Computed properties of ZnHgIn2F10 (P-1)

This crystal was derived from ZnInF5 (C2/c) by replacing 50% of the Zn by Hg in an ordered pattern.

How was it computed?
We optimised the atoms and lattice with plane-wave HSE06 in our DFT code, keeping the symmetry. For comparison we relaxed it with r2SCAN (our DFT code) and the machine-learned potential PET-MAD-S 1.6.

Computing times, on virtual CPUs of a shared AMD EPYC server
Method | k-points | One run
HSE06 (our DFT code) | 5×5×4 | 79 s on 4 CPUs
r2SCAN (our DFT code) | 5×5×4 | 1.9 min on 1 CPU
r2SCAN+rVV10 (VASP) | 5×5×4 | not given
MGGAC (VASP) | 5×5×4 | not given
DD-RSH-CAM (our DFT code) | 3×3×2 | 1.8 min on 1 CPU
PET-MAD-S 1.6 | n/a | under 1 s on 1 CPU
One run is the wall time to compute the 14-atom cell from scratch, at fixed geometry with those k-points, plus any analysis of its bands, orbitals and charges, which differs between methods. One run of DD-RSH-CAM (our DFT code) leaves out the run for its permittivity.

Spin-orbit coupling is left out of the properties listed below, though the crystal holds Hg.

Where are the atoms?
{"space_group": "P-1 (No. 2)", "abc_angstrom": [5.289, 5.81, 7.829], "angles": [109.72, 94.5, 105.9], "sites": [["F", "2i", 0.1483, 0.418, 0.262], ["F", "2i", 0.6121, 0.7649, 0.0584], ["F", "2i", 0.6878, 0.1461, 0.4488], ["F", "2i", 0.2663, 0.3834, 0.6114], ["F", "2i", 0.1694, 0.8746, 0.1999], ["Hg", "1a", 0, 0, 0], ["Zn", "1g", 0, 0.5, 0.5], ["In", "2i", 0.4623, 0.7479, 0.2864]]}

What does the calculation predict?
Property | HSE06 | r2SCAN | PET-MAD-S 1.6
Band gap (eV) | 4.16 | 2.92 | n/a
Formation energy (eV/atom) | −2.319 | −2.439 | −2.460
Volume per atom (Å³) | 15.28 | 14.46 | 14.22
Bulk modulus (GPa) | n/a | n/a | 34

The hybrid DD-RSH-CAM in our DFT code disagrees on the band gap, giving 7.82 eV. Local-orbital PBEsol in the program SIESTA has no result, as its relaxation didn't settle in 14 steps. Local-orbital LDA in the program CP2K has no result, as its relaxation didn't settle in 14 steps.

What is known of its stability?
At 0 K, HSE06 finds no imaginary vibration at the zone centre, though PBEsol in our DFT code finds a vibration that is very soft or unstable.